Relaxed structures: ZrWO5

In ZrWO5, a fraction x of the Zr atoms was replaced by Hf. Every composition used one cell of 14 atoms with 2 of these sites, and the atoms and the lattice relaxed.

HfWO5 (Cc), relaxed in LDA (VASP):
{"group": "Cc", "cell": {"a": 12.981, "b": 4.806, "c": 5.523, "beta": 106.34}, "sites": [["Hf", "4a", 0.1339, 0.252, 0.2609], ["O", "4a", 0.1103, 0.4114, 0.9324], ["O", "4a", 0.2179, 0.0833, 0.6287], ["O", "4a", 0.3015, 0.4344, 0.3826], ["O", "4a", 0.3934, 0.0523, 0.0333], ["O", "4a", 0.4876, 0.3931, 0.7575], ["W", "4a", 0.3554, 0.257, 0.7545]]}
